Relaxed structures: Cd4Zn4S3Se5

In Cd4Zn4S3Se5, one Se atom in 15 (site 2 of 5) was replaced by Cl, Sb or Te. All runs used one cell of 48 atoms, in which the atoms and the lattice relaxed.

Cd4Zn4S3Se5 (P3m1), relaxed in PBEsol:
{"group": "P3m1", "cell": {"a": 4.054, "c": 26.868}, "sites": [["Cd", "1b", "1/3", "2/3", 0.2504], ["Cd", "1b", "1/3", "2/3", 0.515], ["Cd", "1c", "2/3", "1/3", 0.1125], ["Cd", "1c", "2/3", "1/3", 0.3769], ["S", "1b", "1/3", "2/3", 0.0792], ["S", "1b", "1/3", "2/3", 0.3435], ["S", "1b", "1/3", "2/3", 0.6085], ["Se", "1b", "1/3", "2/3", 0.8436], ["Se", "1c", "2/3", "1/3", 0.2099], ["Se", "1c", "2/3", "1/3", 0.4743], ["Se", "1c", "2/3", "1/3", 0.7235], ["Se", "1c", "2/3", "1/3", 0.9637], ["Zn", "1b", "1/3", "2/3", 0.7526], ["Zn", "1b", "1/3", "2/3", 0.993], ["Zn", "1c", "2/3", "1/3", 0.6324], ["Zn", "1c", "2/3", "1/3", 0.8728]]}

Cd4Zn4S3Se5 (P3m1), relaxed in r2SCAN+D3(BJ):
{"group": "P3m1", "cell": {"a": 4.059, "c": 26.967}, "sites": [["Cd", "1b", "1/3", "2/3", 0.4845], ["Cd", "1b", "1/3", "2/3", 0.7498], ["Cd", "1c", "2/3", "1/3", 0.6228], ["Cd", "1c", "2/3", "1/3", 0.8879], ["S", "1b", "1/3", "2/3", 0.391], ["S", "1b", "1/3", "2/3", 0.6566], ["S", "1b", "1/3", "2/3", 0.9216], ["Se", "1b", "1/3", "2/3", 0.1564], ["Se", "1c", "2/3", "1/3", 0.0367], ["Se", "1c", "2/3", "1/3", 0.2762], ["Se", "1c", "2/3", "1/3", 0.5255], ["Se", "1c", "2/3", "1/3", 0.7906], ["Zn", "1b", "1/3", "2/3", 0.0075], ["Zn", "1b", "1/3", "2/3", 0.2471], ["Zn", "1c", "2/3", "1/3", 0.1273], ["Zn", "1c", "2/3", "1/3", 0.3669]]}

Cl substituting for Se (site 2 of 5) in Cd4Zn4S3Se5 (P3m1), 1 in 15, relaxed in r2SCAN:
{"group": "P31m", "cell": {"a": 7.075, "c": 27.27}, "sites": [["Cd", "1a", 0, 0, 0.1116], ["Cd", "1a", 0, 0, 0.37], ["Cd", "2b", "1/3", "2/3", 0.111], ["Cd", "2b", "1/3", "2/3", 0.3756], ["Cd", "3c", 0, 0.6555, 0.5181], ["Cd", "3c", 0, 0.6656, 0.2484], ["Cl", "1a", 0, 0, 0.4734], ["S", "3c", 0, 0.6641, 0.3421], ["S", "3c", 0, 0.6671, 0.0779], ["S", "3c", 0, 0.6685, 0.6102], ["Se", "1a", 0, 0, 0.2088], ["Se", "1a", 0, 0, 0.7252], ["Se", "1a", 0, 0, 0.9634], ["Se", "2b", "1/3", "2/3", 0.2081], ["Se", "2b", "1/3", "2/3", 0.4738], ["Se", "2b", "1/3", "2/3", 0.725], ["Se", "2b", "1/3", "2/3", 0.9635], ["Se", "3c", 0, 0.6666, 0.8443], ["Zn", "1a", 0, 0, 0.6352], ["Zn", "1a", 0, 0, 0.8734], ["Zn", "2b", "1/3", "2/3", 0.6349], ["Zn", "2b", "1/3", "2/3", 0.8734], ["Zn", "3c", 0, 0.6666, 0.7543], ["Zn", "3c", 0, 0.6669, 0.9925]]}

Cl substituting for Se (site 2 of 5) in Cd4Zn4S3Se5 (P3m1), 1 in 15, relaxed in PBEsol:
{"group": "P31m", "cell": {"a": 7.024, "c": 27.035}, "sites": [["Cd", "1a", 0, 0, 0.1119], ["Cd", "1a", 0, 0, 0.3702], ["Cd", "2b", "1/3", "2/3", 0.1114], ["Cd", "2b", "1/3", "2/3", 0.3755], ["Cd", "3c", 0, 0.6558, 0.5177], ["Cd", "3c", 0, 0.6659, 0.2488], ["Cl", "1a", 0, 0, 0.4734], ["S", "3c", 0, 0.6642, 0.3424], ["S", "3c", 0, 0.667, 0.0786], ["S", "3c", 0, 0.6686, 0.6098], ["Se", "1a", 0, 0, 0.2091], ["Se", "1a", 0, 0, 0.7248], ["Se", "1a", 0, 0, 0.9637], ["Se", "2b", "1/3", "2/3", 0.2085], ["Se", "2b", "1/3", "2/3", 0.4735], ["Se", "2b", "1/3", "2/3", 0.7246], ["Se", "2b", "1/3", "2/3", 0.9638], ["Se", "3c", 0, 0.6666, 0.8442], ["Zn", "1a", 0, 0, 0.6344], ["Zn", "1a", 0, 0, 0.8733], ["Zn", "2b", "1/3", "2/3", 0.6341], ["Zn", "2b", "1/3", "2/3", 0.8734], ["Zn", "3c", 0, 0.6665, 0.7539], ["Zn", "3c", 0, 0.6668, 0.9929]]}

Cl substituting for Se (site 2 of 5) in Cd4Zn4S3Se5 (P3m1), 1 in 15, relaxed in r2SCAN+D3(BJ):
{"group": "P31m", "cell": {"a": 7.029, "c": 27.157}, "sites": [["Cd", "1a", 0, 0, 0.1117], ["Cd", "1a", 0, 0, 0.3707], ["Cd", "2b", "1/3", "2/3", 0.111], ["Cd", "2b", "1/3", "2/3", 0.376], ["Cd", "3c", 0, 0.6571, 0.5183], ["Cd", "3c", 0, 0.6655, 0.2486], ["Cl", "1a", 0, 0, 0.4727], ["S", "3c", 0, 0.6641, 0.3421], ["S", "3c", 0, 0.6672, 0.0777], ["S", "3c", 0, 0.6686, 0.6104], ["Se", "1a", 0, 0, 0.2086], ["Se", "1a", 0, 0, 0.7252], ["Se", "1a", 0, 0, 0.9632], ["Se", "2b", "1/3", "2/3", 0.2078], ["Se", "2b", "1/3", "2/3", 0.4739], ["Se", "2b", "1/3", "2/3", 0.725], ["Se", "2b", "1/3", "2/3", 0.9633], ["Se", "3c", 0, 0.6666, 0.8442], ["Zn", "1a", 0, 0, 0.6352], ["Zn", "1a", 0, 0, 0.8733], ["Zn", "2b", "1/3", "2/3", 0.6349], ["Zn", "2b", "1/3", "2/3", 0.8734], ["Zn", "3c", 0, 0.6665, 0.7543], ["Zn", "3c", 0, 0.6669, 0.9923]]}

Sb substituting for Se (site 2 of 5) in Cd4Zn4S3Se5 (P3m1), 1 in 15, spin-polarized, relaxed in r2SCAN:
{"group": "P31m", "cell": {"a": 7.066, "c": 27.328}, "sites": [["Cd", "1a", 0, 0, 0.1128], ["Cd", "1a", 0, 0, 0.3695], ["Cd", "2b", "1/3", "2/3", 0.1101], ["Cd", "2b", "1/3", "2/3", 0.3765], ["Cd", "3c", 0, 0.6622, 0.2478], ["Cd", "3c", 0, 0.6632, 0.5189], ["S", "3c", 0, 0.6598, 0.3402], ["S", "3c", 0, 0.6639, 0.6116], ["S", "3c", 0, 0.6686, 0.0776], ["Sb", "1a", 0, 0, 0.4699], ["Se", "1a", 0, 0, 0.2093], ["Se", "1a", 0, 0, 0.7251], ["Se", "1a", 0, 0, 0.9632], ["Se", "2b", "1/3", "2/3", 0.2065], ["Se", "2b", "1/3", "2/3", 0.4748], ["Se", "2b", "1/3", "2/3", 0.726], ["Se", "2b", "1/3", "2/3", 0.9634], ["Se", "3c", 0, 0.6668, 0.8445], ["Zn", "1a", 0, 0, 0.6349], ["Zn", "1a", 0, 0, 0.8735], ["Zn", "2b", "1/3", "2/3", 0.6362], ["Zn", "2b", "1/3", "2/3", 0.8736], ["Zn", "3c", 0, 0.6672, 0.7546], ["Zn", "3c", 0, 0.6674, 0.9924]]}

Sb substituting for Se (site 2 of 5) in Cd4Zn4S3Se5 (P3m1), 1 in 15, spin-polarized, relaxed in PBEsol:
{"group": "P31m", "cell": {"a": 7.012, "c": 27.119}, "sites": [["Cd", "1a", 0, 0, 0.1131], ["Cd", "1a", 0, 0, 0.3693], ["Cd", "2b", "1/3", "2/3", 0.1104], ["Cd", "2b", "1/3", "2/3", 0.3764], ["Cd", "3c", 0, 0.6621, 0.2482], ["Cd", "3c", 0, 0.6632, 0.5187], ["S", "3c", 0, 0.66, 0.3403], ["S", "3c", 0, 0.664, 0.6112], ["S", "3c", 0, 0.6687, 0.0781], ["Sb", "1a", 0, 0, 0.4696], ["Se", "1a", 0, 0, 0.2096], ["Se", "1a", 0, 0, 0.7247], ["Se", "1a", 0, 0, 0.9634], ["Se", "2b", "1/3", "2/3", 0.2068], ["Se", "2b", "1/3", "2/3", 0.4745], ["Se", "2b", "1/3", "2/3", 0.7257], ["Se", "2b", "1/3", "2/3", 0.9637], ["Se", "3c", 0, 0.6668, 0.8444], ["Zn", "1a", 0, 0, 0.6341], ["Zn", "1a", 0, 0, 0.8735], ["Zn", "2b", "1/3", "2/3", 0.6356], ["Zn", "2b", "1/3", "2/3", 0.8736], ["Zn", "3c", 0, 0.6673, 0.9928], ["Zn", "3c", 0, 0.6674, 0.7544]]}

Sb substituting for Se (site 2 of 5) in Cd4Zn4S3Se5 (P3m1), 1 in 15, spin-polarized, relaxed in r2SCAN+D3(BJ):
{"group": "P31m", "cell": {"a": 7.022, "c": 27.213}, "sites": [["Cd", "1a", 0, 0, 0.1131], ["Cd", "1a", 0, 0, 0.3692], ["Cd", "2b", "1/3", "2/3", 0.1099], ["Cd", "2b", "1/3", "2/3", 0.3771], ["Cd", "3c", 0, 0.6615, 0.248], ["Cd", "3c", 0, 0.6639, 0.5193], ["S", "3c", 0, 0.6592, 0.3402], ["S", "3c", 0, 0.6641, 0.6118], ["S", "3c", 0, 0.6691, 0.0773], ["Sb", "1a", 0, 0, 0.4696], ["Se", "1a", 0, 0, 0.2094], ["Se", "1a", 0, 0, 0.725], ["Se", "1a", 0, 0, 0.9629], ["Se", "2b", "1/3", "2/3", 0.2062], ["Se", "2b", "1/3", "2/3", 0.475], ["Se", "2b", "1/3", "2/3", 0.7259], ["Se", "2b", "1/3", "2/3", 0.9633], ["Se", "3c", 0, 0.6667, 0.8444], ["Zn", "1a", 0, 0, 0.6349], ["Zn", "1a", 0, 0, 0.8733], ["Zn", "2b", "1/3", "2/3", 0.6362], ["Zn", "2b", "1/3", "2/3", 0.8735], ["Zn", "3c", 0, 0.6673, 0.7546], ["Zn", "3c", 0, 0.6675, 0.9922]]}

Te substituting for Se (site 2 of 5) in Cd4Zn4S3Se5 (P3m1), 1 in 15, relaxed in r2SCAN:
{"group": "P31m", "cell": {"a": 7.093, "c": 27.182}, "sites": [["Cd", "1a", 0, 0, 0.1124], ["Cd", "1a", 0, 0, 0.3704], ["Cd", "2b", "1/3", "2/3", 0.1106], ["Cd", "2b", "1/3", "2/3", 0.3768], ["Cd", "3c", 0, 0.6521, 0.5176], ["Cd", "3c", 0, 0.6637, 0.2484], ["S", "3c", 0, 0.6618, 0.3413], ["S", "3c", 0, 0.6645, 0.6107], ["S", "3c", 0, 0.6679, 0.0782], ["Se", "1a", 0, 0, 0.2096], ["Se", "1a", 0, 0, 0.7245], ["Se", "1a", 0, 0, 0.9635], ["Se", "2b", "1/3", "2/3", 0.2077], ["Se", "2b", "1/3", "2/3", 0.4742], ["Se", "2b", "1/3", "2/3", 0.7255], ["Se", "2b", "1/3", "2/3", 0.9636], ["Se", "3c", 0, 0.6668, 0.8443], ["Te", "1a", 0, 0, 0.4732], ["Zn", "1a", 0, 0, 0.6338], ["Zn", "1a", 0, 0, 0.8732], ["Zn", "2b", "1/3", "2/3", 0.6352], ["Zn", "2b", "1/3", "2/3", 0.8732], ["Zn", "3c", 0, 0.6671, 0.9925], ["Zn", "3c", 0, 0.6673, 0.7539]]}

Te substituting for Se (site 2 of 5) in Cd4Zn4S3Se5 (P3m1), 1 in 15, relaxed in PBEsol:
{"group": "P31m", "cell": {"a": 7.04, "c": 26.967}, "sites": [["Cd", "1a", 0, 0, 0.1127], ["Cd", "1a", 0, 0, 0.3705], ["Cd", "2b", "1/3", "2/3", 0.111], ["Cd", "2b", "1/3", "2/3", 0.3766], ["Cd", "3c", 0, 0.6522, 0.5174], ["Cd", "3c", 0, 0.6638, 0.2487], ["S", "3c", 0, 0.662, 0.3415], ["S", "3c", 0, 0.6645, 0.6104], ["S", "3c", 0, 0.6678, 0.0787], ["Se", "1a", 0, 0, 0.2098], ["Se", "1a", 0, 0, 0.7241], ["Se", "1a", 0, 0, 0.9638], ["Se", "2b", "1/3", "2/3", 0.208], ["Se", "2b", "1/3", "2/3", 0.474], ["Se", "2b", "1/3", "2/3", 0.7252], ["Se", "2b", "1/3", "2/3", 0.9639], ["Se", "3c", 0, 0.6668, 0.8443], ["Te", "1a", 0, 0, 0.473], ["Zn", "1a", 0, 0, 0.633], ["Zn", "1a", 0, 0, 0.8732], ["Zn", "2b", "1/3", "2/3", 0.6345], ["Zn", "2b", "1/3", "2/3", 0.8732], ["Zn", "3c", 0, 0.6671, 0.9928], ["Zn", "3c", 0, 0.6674, 0.7536]]}

Te substituting for Se (site 2 of 5) in Cd4Zn4S3Se5 (P3m1), 1 in 15, relaxed in r2SCAN+D3(BJ):
{"group": "P31m", "cell": {"a": 7.049, "c": 27.066}, "sites": [["Cd", "1a", 0, 0, 0.1126], ["Cd", "1a", 0, 0, 0.3703], ["Cd", "2b", "1/3", "2/3", 0.1105], ["Cd", "2b", "1/3", "2/3", 0.3771], ["Cd", "3c", 0, 0.6524, 0.518], ["Cd", "3c", 0, 0.6633, 0.2485], ["S", "3c", 0, 0.6613, 0.3413], ["S", "3c", 0, 0.6646, 0.6109], ["S", "3c", 0, 0.6682, 0.078], ["Se", "1a", 0, 0, 0.2096], ["Se", "1a", 0, 0, 0.7245], ["Se", "1a", 0, 0, 0.9633], ["Se", "2b", "1/3", "2/3", 0.2074], ["Se", "2b", "1/3", "2/3", 0.4743], ["Se", "2b", "1/3", "2/3", 0.7255], ["Se", "2b", "1/3", "2/3", 0.9635], ["Se", "3c", 0, 0.6668, 0.8443], ["Te", "1a", 0, 0, 0.473], ["Zn", "1a", 0, 0, 0.6338], ["Zn", "1a", 0, 0, 0.8731], ["Zn", "2b", "1/3", "2/3", 0.6352], ["Zn", "2b", "1/3", "2/3", 0.8731], ["Zn", "3c", 0, 0.6672, 0.9923], ["Zn", "3c", 0, 0.6673, 0.7539]]}
